Magnetic moments of TlVOF3 (P21)

The starting structure is that of LiVOF3 (P21), with Li replaced by Tl.

Method
VASP relaxed the atoms and the lattice in PBE+U, with PBE PAW potentials (O, F, V_pv, Tl_d), a 520 eV cutoff, Gaussian smearing of 0.05 eV, U = 3.25 eV on V d and 6×4×4 k-points along the computed cell's own vectors. r2SCAN was run once at that geometry, with no U, from the same starting spins. The spins are collinear and spin–orbit coupling is left out, so no moment has an orbital part. An atom's moment is the part within a sphere round it, so the atoms' moments needn't add up to the cell's. In a test, such moments on V to Ni lay typically 0.2 to 0.4 μB from measured ordered moments. In a test, a search of spin orders like the one below ended with antiparallel spins for three in four known antiferromagnets, and with parallel ones for seven in eight ferromagnets.

Computing times, on virtual CPUs of a shared server
Method | k-points | Work | Runs | Total CPU time
PBE+U (VASP) | 6×4×4 | 1 cell of 12 atoms, relaxed | 13 | 8.9 h
r2SCAN (VASP) | 6×4×4 | 1 cell of 12 atoms, fixed geometry | 1 | 82 min
A total includes any relaxation, mostly from another method's geometry, and further runs for band edges, spin states, other properties or references, whose cells and meshes can differ.

The atoms moved far, or the cell changed much in shape, as it relaxed. So its bonds may not be those of the starting structure. The PBE+U formation energy is against the pure elements, each relaxed by the same method but with no U on V. It includes the fitted corrections of Wang et al. (2021) that the Materials Project uses: −0.687 eV for each O, −0.462 eV for each F and −1.700 eV for each V. In a test on known compounds, such values lay typically 0.05 eV per atom from measured enthalpies, and over 0.18 in one case of ten. It doesn't show whether the crystal is stable against other compounds.

Structure
The crystal is monoclinic (P21). Its 12-atom cell in fractional coordinates:
a, b, c = 5.391, 5.339, 8.619 Å; α, β, γ = 90°, 129.19°, 90°
O 0.4799 0.7496 0.0196
O 0.5201 0.2496 0.9804
F 0.9426 0.497 0.7137
F 0.9769 0.6797 0.0249
F 0.4712 0.9311 0.7138
F 0.5288 0.4311 0.2862
F 0.0231 0.1797 0.9751
F 0.0574 0.997 0.2863
V 0.7286 0.9971 0.9977
V 0.2714 0.4971 0.0023
Tl 0.2047 0.5142 0.4494
Tl 0.7953 0.0142 0.5506

Spin moments in μB, in the same order of atoms:
PBE+U: −0.12 −0.12 0.01 0.00 0.01 0.01 0.00 0.01 1.08 1.08 0.00 0.00
r2SCAN: −0.16 −0.16 0.02 0.00 0.02 0.02 0.00 0.02 1.08 1.08 0.00 0.00

Results
Property | Method and value
Net spin moment of the 12-atom cell | PBE+U gives 2.00 μB, r2SCAN gives 2.00 μB
Formation energy | PBE+U gives −2.643 eV/atom
Volume | PBE+U gives 16.03 Å³ per atom

In PBE+U the state given has parallel spins, and a gap at the computed k-points. Its spins started with sizes of 3 μB on V. The crystal was first relaxed from a start with parallel spins, and two other patterns of signs were then tried at that geometry. The first state is the one given. The nearest other had antiparallel spins that cancel, and lay within 1 meV per atom of V of it, above or below. So small a difference leaves the true order open. The relaxation kept the symmetry of the atoms and their starting spins. Any distortions of under 0.02 Å were then averaged out.